Trigonal HfTi2Mo3N6 from first principles

The starting structure is that of TiN (Fm-3m), with 1/2 of the Ti replaced by Mo and 1/6 of the Ti replaced by Hf in one ordered arrangement.

Structure relaxed by PBE in a DFT program. Relaxed separately: the machine-learned potential SevenNet-l3i5 and r2SCAN.

Computing times, on virtual CPUs of a shared Intel Xeon (Granite Rapids) server
Method | k-points | One run
PBE | 11×11×2 | 63 s on 1 CPU
r2SCAN | 11×11×2 | 54 s on 1 CPU
SevenNet-l3i5 | n/a | under 1 s on 1 CPU
One run is the wall time to compute the 12-atom cell from scratch, at fixed geometry with those k-points, plus any analysis of its bands, orbitals and charges, which differs between methods.

A machine-learned potential finds that this structure, once disturbed, distorts and gains at least 48 meV per atom. The density of states is a broadened average over interpolated bands, and can be 20% or more from the value at the Fermi level itself.

The crystal is trigonal (P3m1). Its primitive cell in POSCAR format:
HfTi2Mo3N6
1.0
3.0475 0 0
-1.5238 2.6392 0
0 0 15.2635
N Ti Mo Hf
6 2 3 1
Direct
0.6667 0.3333 0.0808
0 0 0.2504
0.3333 0.6667 0.4216
0.6667 0.3333 0.5743
0 0 0.7481
0.3333 0.6667 0.9235
0 0 0.0052
0 0 0.4953
0.3333 0.6667 0.1631
0.6667 0.3333 0.3419
0.3333 0.6667 0.6609
0.6667 0.3333 0.8349

Property | PBE | SevenNet-l3i5 | r2SCAN
Formation energy (eV/atom) | −0.880 | −0.953 | −1.044
Volume per atom (Å³) | 10.23 | 10.36 | 10.14
Density of states within 0.4 eV of E_F (states/eV per atom) | 0.52 | n/a | 0.49

It has no band gap in PBE, and the states at the Fermi level are mainly Mo d and Ti d.

At 0 K, SevenNet-l3i5 finds it unstable, with imaginary vibration at the zone centre (down to 63i cm⁻¹).